Cs2LiCrF6 (P-3m1)

The starting structure is Materials Project mp-1206440.

Method
VASP relaxed the atoms and the lattice in PBE+U, with PBE PAW potentials (Li_sv, F, Cr_pv, Cs_sv), a 520 eV cutoff, Gaussian smearing of 0.05 eV, U = 3.7 eV on Cr d and 4×4×5 k-points along the computed cell's own vectors. r2SCAN was run once at that geometry, with no U, from the same starting spins. Its potential for Cr has the 3p shell in the core. The spins are collinear and spin–orbit coupling is left out, so no moment has an orbital part. An atom's moment is the part within a sphere round it, so the atoms' moments needn't add up to the cell's. In a test, such moments on V to Ni lay typically 0.2 to 0.4 μB from measured ordered moments. In a test, a search of spin orders like the one below ended with antiparallel spins for three in four known antiferromagnets, and with parallel ones for seven in eight ferromagnets.

Computing times, on virtual CPUs of a shared Intel Xeon server
Method | k-points | Work | Runs | Total CPU time
PBE+U (VASP) | 4×4×5 | 1 cell of 10 atoms, relaxed | 6 | 3.3 h
r2SCAN (VASP) | 4×4×5 | 1 cell of 10 atoms, fixed geometry | 1 | 14 min
A total includes any relaxation, mostly from another method's geometry, and further runs for band edges, spin states, other properties or references, whose cells and meshes can differ.

The PBE+U formation energy is against the pure elements, each relaxed by the same method but with no U on Cr. It includes the fitted corrections of Wang et al. (2021) that the Materials Project uses: −0.462 eV for each F and −1.999 eV for each Cr. In a test on known compounds, such values lay typically 0.05 eV per atom from measured enthalpies, and over 0.18 in one case of ten. It doesn't show whether the crystal is stable against other compounds.

Structure
The crystal is trigonal (P-3m1). Its 10-atom cell in fractional coordinates:
a, b, c = 6.361, 6.361, 5.194 Å; α, β, γ = 90°, 90°, 120°
Li 0 0 0
F 0.8611 0.1389 0.2666
F 0.1389 0.8611 0.7334
F 0.8611 0.7221 0.2666
F 0.1389 0.2779 0.7334
F 0.2779 0.1389 0.2666
F 0.7221 0.8611 0.7334
Cr 0 0 0.5
Cs 0.3333 0.6667 0.2313
Cs 0.6667 0.3333 0.7687

Spin moments in μB, in the same order of atoms:
PBE+U: 0.00 0.00 0.00 0.00 0.00 0.00 0.00 2.91 0.00 0.00
r2SCAN: 0.00 0.01 0.01 0.01 0.01 0.01 0.01 2.86 0.00 0.00

Results
Property | Method and value
Net spin moment of the 10-atom cell | PBE+U gives 3.00 μB, r2SCAN gives 3.00 μB
Formation energy | PBE+U gives −3.140 eV/atom
Volume | PBE+U gives 18.20 Å³ per atom

In PBE+U the state given has parallel spins, and a gap at the computed k-points. Its spins started with sizes of 4 μB on Cr. The crystal was first relaxed from a start with parallel spins, and two other patterns of signs were then tried at that geometry. The first state is the one given. The nearest other had antiparallel spins that cancel, and lay within 1 meV per atom of Cr of it, above or below. So small a difference leaves the true order open. The relaxation kept the symmetry of the atoms and their starting spins. Any distortions of under 0.02 Å were then averaged out.